Orthorhombic Ti2MoSn from first principles

Ti2MoSn was derived from Ti2VSn (Ama2) by replacing V by Mo.

The geometry is from r2SCAN (our DFT code, 500 eV cutoff) under symmetry constraints. Single-point runs followed with the hybrid HSE06 (our DFT code). Values from PBEsol (our DFT code) and the machine-learned potential MACE-MPA-0 follow a separate relaxation.

Computing times, on virtual CPUs of a shared AMD EPYC server
Method | k-points | One run
r2SCAN (our DFT code) | 8×8×8 | 90 s on 1 CPU
PBEsol (our DFT code) | 8×8×8 | 64 s on 1 CPU
OFR2 (VASP) | 8×8×8 | not given
r2SCAN+SOC (our DFT code) | 8×8×8 | 86 s on 4 CPUs
HSE06 (our DFT code) | 7×7×7 | 1.7 min on 8 CPUs
MACE-MPA-0 | n/a | under 1 s on 1 CPU
One run is the wall time to compute the 8-atom cell from scratch, at fixed geometry with those k-points, plus any analysis of its bands, orbitals and charges, which differs between methods.

HSE06 tends to make a metal's bands too wide and its moments too large, so a GGA is often nearer to measurement. The density of states is a broadened average over interpolated bands, and can be 20% or more from the value at the Fermi level itself.

Formation energy (eV/atom): r2SCAN gives −0.271, PBEsol gives −0.295, MACE-MPA-0 gives −0.292
Volume per atom (Å³): r2SCAN gives 17.20, PBEsol gives 16.77, MACE-MPA-0 gives 17.10
Bulk modulus (GPa): PBEsol gives 157, MACE-MPA-0 gives 147
Density of states at E_F (states/eV per atom): r2SCAN gives 1.25, HSE06 gives 0.87, PBEsol gives 1.34
Shear modulus (GPa): PBEsol gives 38, MACE-MPA-0 gives 63
Debye temperature from elasticity (K): PBEsol gives 293, MACE-MPA-0 gives 373
Highest phonon at Γ (cm⁻¹): PBEsol gives 295, MACE-MPA-0 gives 294

It has no band gap in r2SCAN, and the states at the Fermi level are mainly Ti d and Mo d. It has none in HSE06 either.

At 0 K, r2SCAN finds no imaginary vibration in a supercell of 64 atoms.

The crystal is orthorhombic (Ama2). Its primitive cell in extended XYZ format, in Å:
8
Lattice="5.2092 0 0 0 3.5992 3.669 0 -3.5992 3.669" pbc="T T T"
Ti 0 0 0.047
Ti 2.605 0 0.047
Ti 1.302 -0.961 4.516
Ti 3.907 0.961 4.516
Mo 1.302 0.941 2.714
Mo 3.907 -0.941 2.714
Sn 1.302 1.773 5.494
Sn 3.907 -1.773 5.494